Relaxed structures: CaSnO3

In CaSnO3, a fraction x of the Sn atoms was replaced by Si. Every composition used one cell of 10 atoms with 2 of these sites, and the atoms and the lattice relaxed.

CaSnO3 (Cmcm), relaxed in HSE06 (our DFT code):
{"group": "Cmcm", "cell": {"a": 3.12, "b": 10.367, "c": 7.525}, "sites": [["Ca", "4c", 0, 0.258, 0.75], ["O", "4c", 0, 0.0779, 0.25], ["O", "8f", 0, 0.3709, 0.0556], ["Sn", "4a", 0, 0, 0]]}

CaSnO3 (Cmcm), relaxed in PBEsol (our DFT code):
{"group": "Cmcm", "cell": {"a": 3.124, "b": 10.326, "c": 7.526}, "sites": [["Ca", "4c", 0, 0.2569, 0.75], ["O", "4c", 0, 0.0801, 0.25], ["O", "8f", 0, 0.3687, 0.0561], ["Sn", "4a", 0, 0, 0]]}

CaSnO3 (Cmcm), relaxed in r2SCAN+D3(BJ)-ATM (our DFT code):
{"group": "Cmcm", "cell": {"a": 3.117, "b": 10.315, "c": 7.518}, "sites": [["Ca", "4c", 0, 0.2568, 0.75], ["O", "4c", 0, 0.0782, 0.25], ["O", "8f", 0, 0.3695, 0.0559], ["Sn", "4a", 0, 0, 0]]}

CaSnO3 (Cmcm), relaxed in B3LYP (our DFT code):
{"group": "Cmcm", "cell": {"a": 3.151, "b": 10.473, "c": 7.586}, "sites": [["Ca", "4c", 0, 0.2585, 0.75], ["O", "4c", 0, 0.0787, 0.25], ["O", "8f", 0, 0.3713, 0.0557], ["Sn", "4a", 0, 0, 0]]}

CaSnO3 (Cmcm), relaxed in WC (SIESTA):
{"group": "Cmcm", "cell": {"a": 3.153, "b": 10.38, "c": 7.558}, "sites": [["Ca", "4c", 0, 0.2574, 0.75], ["O", "4c", 0, 0.0824, 0.25], ["O", "8f", 0, 0.3667, 0.0557], ["Sn", "4a", 0, 0, 0]]}

Ca2SnSiO6 (C2/m), unstable to distortion according to a learned potential, relaxed in PBEsol (our DFT code):
{"group": "C2/m", "cell": {"a": 10.06, "b": 2.971, "c": 7.175, "beta": 91.23}, "sites": [["Ca", "4i", 0.2424, 0.5, 0.2346], ["O", "4i", 0.0663, 0, 0.2267], ["O", "4i", 0.1161, 0.5, 0.9481], ["O", "4i", 0.1378, 0.5, 0.5498], ["Si", "2a", 0, 0, 0], ["Sn", "2c", 0, 0, 0.5]]}

Ca2SnSiO6 (C2/m), unstable to distortion according to a learned potential, relaxed in r2SCAN (our DFT code):
{"group": "C2/m", "cell": {"a": 10.093, "b": 2.972, "c": 7.176, "beta": 91.22}, "sites": [["Ca", "4i", 0.2423, 0.5, 0.235], ["O", "4i", 0.0645, 0, 0.2267], ["O", "4i", 0.1156, 0.5, 0.9487], ["O", "4i", 0.1364, 0.5, 0.5495], ["Si", "2a", 0, 0, 0], ["Sn", "2c", 0, 0, 0.5]]}

Ca2SnSiO6 (C2/m), unstable to distortion according to a learned potential, relaxed in r2SCAN+D3(BJ)-ATM (our DFT code):
{"group": "C2/m", "cell": {"a": 10.062, "b": 2.964, "c": 7.161, "beta": 91.19}, "sites": [["Ca", "4i", 0.2426, 0.5, 0.235], ["O", "4i", 0.0646, 0, 0.2268], ["O", "4i", 0.1158, 0.5, 0.9486], ["O", "4i", 0.1368, 0.5, 0.5496], ["Si", "2a", 0, 0, 0], ["Sn", "2c", 0, 0, 0.5]]}

Ca2SnSiO6 (C2/m), unstable to distortion according to a learned potential, relaxed in B3LYP (our DFT code):
{"group": "C2/m", "cell": {"a": 10.2, "b": 2.998, "c": 7.213, "beta": 91.37}, "sites": [["Ca", "4i", 0.2411, 0.5, 0.2344], ["O", "4i", 0.0649, 0, 0.2259], ["O", "4i", 0.1149, 0.5, 0.9488], ["O", "4i", 0.135, 0.5, 0.5494], ["Si", "2a", 0, 0, 0], ["Sn", "2c", 0, 0, 0.5]]}

Ca2SnSiO6 (C2/m), unstable to distortion according to a learned potential, relaxed in WC (SIESTA):
{"group": "C2/m", "cell": {"a": 10.084, "b": 2.994, "c": 7.204, "beta": 91.17}, "sites": [["Ca", "4i", 0.2425, 0.5, 0.2345], ["O", "4i", 0.0677, 0, 0.2258], ["O", "4i", 0.1166, 0.5, 0.9469], ["O", "4i", 0.1405, 0.5, 0.5484], ["Si", "2a", 0, 0, 0], ["Sn", "2c", 0, 0, 0.5]]}

CaSiO3 (Cmcm), relaxed in HSE06 (our DFT code):
{"group": "Cmcm", "cell": {"a": 2.779, "b": 9.816, "c": 6.833}, "sites": [["Ca", "4c", 0, 0.2576, 0.75], ["O", "4c", 0, 0.0533, 0.25], ["O", "8f", 0, 0.3817, 0.0442], ["Si", "4a", 0, 0, 0]]}

CaSiO3 (Cmcm), relaxed in PBEsol (our DFT code):
{"group": "Cmcm", "cell": {"a": 2.785, "b": 9.778, "c": 6.844}, "sites": [["Ca", "4c", 0, 0.2571, 0.75], ["O", "4c", 0, 0.0544, 0.25], ["O", "8f", 0, 0.3805, 0.0447], ["Si", "4a", 0, 0, 0]]}

CaSiO3 (Cmcm), relaxed in B3LYP (our DFT code):
{"group": "Cmcm", "cell": {"a": 2.803, "b": 9.909, "c": 6.873}, "sites": [["Ca", "4c", 0, 0.258, 0.75], ["O", "4c", 0, 0.0538, 0.25], ["O", "8f", 0, 0.3823, 0.0442], ["Si", "4a", 0, 0, 0]]}

CaSiO3 (Cmcm), relaxed in WC (SIESTA):
{"group": "Cmcm", "cell": {"a": 2.803, "b": 9.779, "c": 6.861}, "sites": [["Ca", "4c", 0, 0.2568, 0.75], ["O", "4c", 0, 0.0541, 0.25], ["O", "8f", 0, 0.3795, 0.0446], ["Si", "4a", 0, 0, 0]]}
